Relaxed structures: SnSi9

One point defect at a time was put into SnSi9: Sn-on-Si antisite (site 1 of 9); Si vacancy (site 7 of 9); Sn-on-Si antisite (site 9 of 9). The perfect cell has 30 atoms. Its lattice was held, and the atoms relaxed.

SnSi9 (Cm), relaxed in PBEsol:
{"group": "Cm", "cell": {"a": 6.773, "b": 3.91, "c": 16.214, "beta": 98.0}, "sites": [["Si", "2a", 0.0045, 0.5, 0.5137], ["Si", "2a", 0.0467, 0, 0.1396], ["Si", "2a", 0.095, 0, 0.2852], ["Si", "2a", 0.1488, 0.5, 0.9461], ["Si", "2a", 0.1978, 0.5, 0.0928], ["Si", "2a", 0.2508, 0, 0.7532], ["Si", "2a", 0.3, 0, 0.8997], ["Si", "2a", 0.3533, 0.5, 0.5602], ["Si", "2a", 0.4021, 0.5, 0.7069], ["Sn", "2a", 0.4509, 0, 0.3526]]}

SnSi9 (Cm), relaxed in r2SCAN+rVV10:
{"group": "Cm", "cell": {"a": 6.784, "b": 3.917, "c": 16.209, "beta": 98.02}, "sites": [["Si", "2a", 0.0042, 0.5, 0.5125], ["Si", "2a", 0.047, 0, 0.1408], ["Si", "2a", 0.0954, 0, 0.2862], ["Si", "2a", 0.1491, 0.5, 0.947], ["Si", "2a", 0.1981, 0.5, 0.0938], ["Si", "2a", 0.2509, 0, 0.7532], ["Si", "2a", 0.3, 0, 0.8999], ["Si", "2a", 0.3531, 0.5, 0.5592], ["Si", "2a", 0.4019, 0.5, 0.706], ["Sn", "2a", 0.4504, 0, 0.3514]]}

A neutral Sn-on-Si antisite (site 1 of 9) in SnSi9 (Cm), 30-atom cell, relaxed in r2SCAN:
30
Lattice="5.8895 3.4003 0 5.8895 -3.4003 0 0 2.2669 -16.0854" pbc="T T T"
Si 5.871 1.124 -15.192
Si 9.834 1.124 -15.192
Si 1.963 1.152 -15.192
Si 7.853 0.009 -14.453
Si 3.918 -0.005 -14.443
Si 5.898 3.395 -14.443
Si 3.919 -0.003 -12.096
Si 7.853 0.01 -12.111
Si 5.897 3.397 -12.096
Si 5.895 -1.13 -11.364
Si 3.921 2.27 -11.364
Si 7.853 2.261 -11.343
Si 5.897 -1.128 -9.014
Si 3.919 2.272 -9.014
Si 7.853 2.258 -9
Si 1.963 1.118 -8.273
Si 5.872 1.142 -8.272
Si 9.833 1.142 -8.272
Sn 1.963 1.087 -5.693
Sn 5.846 1.157 -5.692
Sn 9.859 1.157 -5.692
Si 7.853 0.001 -4.819
Si 3.925 0 -4.593
Si 5.891 3.4 -4.593
Si 3.925 0 -2.25
Sn 7.853 -0.001 -2.292
Si 5.89 3.4 -2.25
Si 5.762 -1.207 -1.447
Si 4.054 2.193 -1.447
Si 7.853 2.411 -1.446

A neutral Sn-on-Si antisite (site 1 of 9) in SnSi9 (Cm), 30-atom cell, relaxed in PBEsol:
30
Lattice="5.8653 3.3863 0 5.8653 -3.3863 0 0 2.2576 -16.0559" pbc="T T T"
Si 1.955 1.147 -15.144
Si 5.846 1.119 -15.144
Si 9.795 1.119 -15.144
Si 3.9 -0.007 -14.41
Si 7.82 0.011 -14.423
Si 5.875 3.38 -14.41
Si 3.902 -0.003 -12.069
Si 7.82 0.011 -12.087
Si 5.874 3.383 -12.069
Si 5.871 -1.124 -11.358
Si 3.905 2.262 -11.358
Si 7.82 2.251 -11.332
Si 5.874 -1.122 -9.014
Si 7.82 2.248 -8.996
Si 3.901 2.264 -9.014
Si 1.955 1.115 -8.282
Si 5.847 1.137 -8.28
Si 9.793 1.137 -8.28
Sn 1.955 1.081 -5.711
Sn 5.82 1.153 -5.708
Sn 9.821 1.153 -5.708
Si 7.82 0.001 -4.789
Si 3.908 0 -4.573
Si 5.867 3.386 -4.573
Sn 7.82 -0.002 -2.266
Si 3.909 -0.001 -2.235
Si 5.867 3.385 -2.235
Si 5.735 -1.204 -1.424
Si 4.041 2.182 -1.424
Si 7.82 2.403 -1.423

A neutral Sn-on-Si antisite (site 1 of 9) in SnSi9 (Cm), 30-atom cell, relaxed in r2SCAN+rVV10:
30
Lattice="5.8754 3.3922 0 5.8754 -3.3922 0 0 2.2615 -16.0502" pbc="T T T"
Si 1.958 1.148 -15.157
Si 5.857 1.121 -15.157
Si 9.81 1.121 -15.157
Si 3.908 -0.005 -14.411
Si 7.834 0.01 -14.422
Si 5.884 3.387 -14.411
Si 3.909 -0.003 -12.068
Si 7.834 0.01 -12.084
Si 5.883 3.389 -12.068
Si 5.881 -1.127 -11.34
Si 3.912 2.265 -11.34
Si 7.834 2.255 -11.318
Si 5.884 -1.125 -8.994
Si 3.909 2.267 -8.994
Si 7.834 2.252 -8.98
Si 1.958 1.115 -8.256
Si 5.858 1.139 -8.255
Si 9.81 1.139 -8.255
Sn 1.958 1.083 -5.685
Sn 5.831 1.155 -5.683
Sn 9.837 1.155 -5.683
Si 7.834 0.001 -4.809
Si 3.915 0 -4.581
Si 5.877 3.392 -4.581
Sn 7.834 -0.001 -2.287
Si 3.916 0 -2.244
Si 5.877 3.392 -2.244
Si 5.748 -1.204 -1.442
Si 4.045 2.188 -1.442
Si 7.834 2.405 -1.442

A neutral Sn-on-Si antisite (site 9 of 9) in SnSi9 (Cm), 30-atom cell, relaxed in r2SCAN:
30
Lattice="5.8895 3.4003 0 5.8895 -3.4003 0 0 2.2669 -16.0854" pbc="T T T"
Si 5.754 1.211 -15.296
Si 9.952 1.211 -15.296
Si 7.853 4.378 -15.297
Si 3.925 0 -14.476
Sn 7.853 -0.001 -14.485
Si 5.89 3.4 -14.476
Si 3.925 0.001 -12.107
Si 5.891 3.402 -12.107
Si 7.853 0 -11.945
Si 5.872 -1.141 -11.313
Si 3.944 2.259 -11.313
Si 7.853 2.283 -11.312
Si 5.873 -1.14 -8.965
Si 3.943 2.261 -8.965
Si 7.853 2.28 -8.965
Si 1.963 1.143 -8.242
Si 5.897 1.129 -8.219
Si 9.808 1.129 -8.219
Sn 1.963 1.14 -5.673
Sn 5.894 1.131 -5.637
Sn 9.811 1.131 -5.637
Si 3.914 0.008 -4.626
Si 7.853 -0.014 -4.611
Si 5.901 3.408 -4.626
Si 3.916 0.006 -2.298
Si 7.853 -0.013 -2.288
Si 5.9 3.406 -2.298
Si 5.867 -1.123 -1.551
Si 7.853 2.243 -1.552
Si 3.948 2.277 -1.551

A neutral Sn-on-Si antisite (site 9 of 9) in SnSi9 (Cm), 30-atom cell, relaxed in PBEsol:
30
Lattice="5.8653 3.3863 0 5.8653 -3.3863 0 0 2.2576 -16.0559" pbc="T T T"
Si 5.726 1.206 -15.258
Si 9.914 1.206 -15.258
Si 7.82 4.356 -15.261
Sn 7.82 -0.001 -14.451
Si 3.909 -0.001 -14.439
Si 5.867 3.386 -14.439
Si 3.908 0.002 -12.081
Si 5.867 3.389 -12.081
Si 7.82 0 -11.915
Si 5.845 -1.136 -11.301
Si 3.931 2.25 -11.301
Si 7.82 2.277 -11.3
Si 5.846 -1.135 -8.959
Si 3.93 2.252 -8.959
Si 7.82 2.27 -8.959
Si 1.955 1.141 -8.251
Si 5.875 1.124 -8.22
Si 9.766 1.124 -8.22
Sn 1.955 1.136 -5.691
Sn 5.872 1.125 -5.646
Sn 9.769 1.125 -5.646
Si 3.896 0.01 -4.607
Si 7.82 -0.017 -4.588
Si 5.88 3.396 -4.607
Si 3.898 0.006 -2.281
Si 7.82 -0.016 -2.268
Si 5.878 3.392 -2.281
Si 5.842 -1.119 -1.537
Si 7.82 2.233 -1.539
Si 3.933 2.267 -1.537

A neutral Sn-on-Si antisite (site 9 of 9) in SnSi9 (Cm), 30-atom cell, relaxed in r2SCAN+rVV10:
30
Lattice="5.8754 3.3922 0 5.8754 -3.3922 0 0 2.2615 -16.0502" pbc="T T T"
Si 5.739 1.208 -15.262
Si 9.929 1.208 -15.262
Si 7.834 4.367 -15.264
Sn 7.834 -0.001 -14.453
Si 3.916 0 -14.443
Si 5.877 3.392 -14.443
Si 3.916 0.001 -12.08
Si 5.877 3.393 -12.08
Si 7.834 -0.001 -11.918
Si 5.857 -1.139 -11.289
Si 3.935 2.253 -11.289
Si 7.834 2.278 -11.288
Si 5.858 -1.137 -8.945
Si 3.934 2.255 -8.945
Si 7.834 2.274 -8.944
Si 1.958 1.141 -8.225
Si 5.884 1.126 -8.201
Si 9.784 1.126 -8.201
Sn 1.958 1.138 -5.665
Sn 5.881 1.128 -5.626
Sn 9.787 1.128 -5.626
Si 3.905 0.008 -4.616
Si 7.834 -0.014 -4.6
Si 5.888 3.4 -4.616
Si 3.906 0.006 -2.292
Si 7.834 -0.014 -2.281
Si 5.887 3.398 -2.292
Si 5.853 -1.12 -1.548
Si 7.834 2.238 -1.549
Si 3.939 2.272 -1.548
